Relaxed structures: VO2

Biaxial strain was applied to VO2 in the (001) plane. Positive strain is tensile. The atoms and the rest of the lattice relaxed, so that the only stress is the imposed one.

VO2 (P42/mnm), -2.4% biaxial strain in the (001) plane, spin-polarized, relaxed in PBE (Quantum ESPRESSO):
{"group": "P4_2/mnm", "cell": {"a": 4.476, "c": 2.891}, "sites": [["O", "4f", 0.2, 0.8, 0.5], ["V", "2a", 0, 0, 0]]}

VO2 (P42/mnm), -1.2% biaxial strain in the (001) plane, spin-polarized, relaxed in PBE (Quantum ESPRESSO):
{"group": "P4_2/mnm", "cell": {"a": 4.531, "c": 2.864}, "sites": [["O", "4f", 0.2002, 0.7998, 0.5], ["V", "2a", 0, 0, 0]]}

VO2 (P42/mnm), +1.2% biaxial strain in the (001) plane, spin-polarized, relaxed in PBE (Quantum ESPRESSO):
{"group": "P4_2/mnm", "cell": {"a": 4.641, "c": 2.819}, "sites": [["O", "4f", 0.1994, 0.8006, 0.5], ["V", "2a", 0, 0, 0]]}

VO2 (P42/mnm), +2.4% biaxial strain in the (001) plane, spin-polarized, relaxed in PBE (Quantum ESPRESSO):
{"group": "P4_2/mnm", "cell": {"a": 4.696, "c": 2.801}, "sites": [["O", "4f", 0.1985, 0.8015, 0.5], ["V", "2a", 0, 0, 0]]}

VO2 (P42/mnm), +2.4% biaxial strain in the (001) plane, other dimensions held, spin-polarized, relaxed in PBE (Quantum ESPRESSO):
{"group": "P4_2/mnm", "cell": {"a": 4.696, "c": 2.84}, "sites": [["O", "4f", 0.1973, 0.8027, 0.5], ["V", "2a", 0, 0, 0]]}
